KLaNiO3 (C2/m)

The starting structure is that of KLaPdO3 (C2/m), with Pd replaced by Ni.

Method
VASP relaxed the atoms and the lattice in PBE+U, with PBE PAW potentials (O, K_sv, Ni_pv, La), a 520 eV cutoff, Gaussian smearing of 0.05 eV, U = 6.2 eV on Ni d and 4×3×3 k-points along the computed cell's own vectors. r2SCAN was run once at that geometry, with no U, from the same starting spins. The spins are collinear and spin–orbit coupling is left out, so no moment has an orbital part. An atom's moment is the part within a sphere round it, so the atoms' moments needn't add up to the cell's. In a test, such moments on V to Ni lay typically 0.2 to 0.4 μB from measured ordered moments. In a test, a search of spin orders like the one below ended with antiparallel spins for three in four known antiferromagnets, and with parallel ones for seven in eight ferromagnets.

Computing times, on virtual CPUs of a shared server
Method | k-points | Work | Runs | Total CPU time
PBE+U (VASP) | 4×3×3 | 1 cell of 24 atoms, relaxed | 11 | 19 h
r2SCAN (VASP) | 4×3×3 | 1 cell of 24 atoms, fixed geometry | 1 | 10 h
A total includes any relaxation, mostly from another method's geometry, and further runs for band edges, spin states, other properties or references, whose cells and meshes can differ.

The PBE+U formation energy is against the pure elements, each relaxed by the same method but with no U on Ni. It includes the fitted corrections of Wang et al. (2021) that the Materials Project uses: −0.687 eV for each O and −2.541 eV for each Ni. In a test on known compounds, such values lay typically 0.05 eV per atom from measured enthalpies, and over 0.18 in one case of ten. It doesn't show whether the crystal is stable against other compounds.

Structure
The crystal is monoclinic (C2/m). Its 24-atom cell in POSCAR format:
KLaNiO3
1.0
-6.7031 1.9668 0.0047
2.0165 0 -7.2225
0 -7.8673 0
O K Ni La
12 4 4 4
Direct
0.7108 0.722 0.9277
0.6745 0.1332 0.9186
0.0168 0.7953 0.7542
0.3255 0.8668 0.5814
0.9832 0.2047 0.7458
0.2892 0.278 0.5723
0.7108 0.722 0.4277
0.6745 0.1332 0.4186
0.0168 0.7953 0.2542
0.3255 0.8668 0.0814
0.9832 0.2047 0.2458
0.2892 0.278 0.0723
0.7144 0.4346 0.6786
0.2856 0.5654 0.8214
0.7144 0.4346 0.1786
0.2856 0.5654 0.3214
0.0142 0.78 0.5036
0.9858 0.22 0.9964
0.0142 0.78 0.0036
0.9858 0.22 0.4964
0.3018 0.0833 0.8254
0.6982 0.9167 0.6746
0.3018 0.0833 0.3254
0.6982 0.9167 0.1746

Spin moments in μB, in the same order of atoms:
PBE+U: −0.08 0.06 0.00 0.06 0.00 −0.08 0.08 −0.06 0.00 −0.06 0.00 0.08 0.00 0.00 0.00 0.00 1.62 1.62 −1.62 −1.62 0.01 0.01 −0.01 −0.01
r2SCAN: 0.00 0.00 0.02 0.00 0.02 0.00 0.00 0.00 −0.02 0.00 −0.02 0.00 0.00 0.00 0.00 0.00 0.00 0.00 0.00 0.00 0.00 0.00 0.00 0.00

Results
Net spin moment of the 24-atom cell: PBE+U gives 0.00 μB, r2SCAN gives 0.00 μB
Formation energy: PBE+U gives −2.273 eV/atom
Volume: PBE+U gives 15.87 Å³ per atom

In PBE+U the state given has antiparallel spins that cancel, and a gap at the computed k-points. Its spins started with sizes of 3 μB on Ni. The cell was doubled to hold this order. The crystal was first relaxed from a start with parallel spins, and two other patterns of signs were then tried at that geometry. The lower lay 235 meV per atom of Ni below the first state, so it was relaxed in its turn and is the one given. The first had parallel spins, with a net moment of 4.00 μB for this cell. An order that wasn't tried may lie lower. The relaxation kept the symmetry of the atoms and their starting spins. Any distortions of under 0.02 Å were then averaged out. r2SCAN reached another spin state than PBE+U did.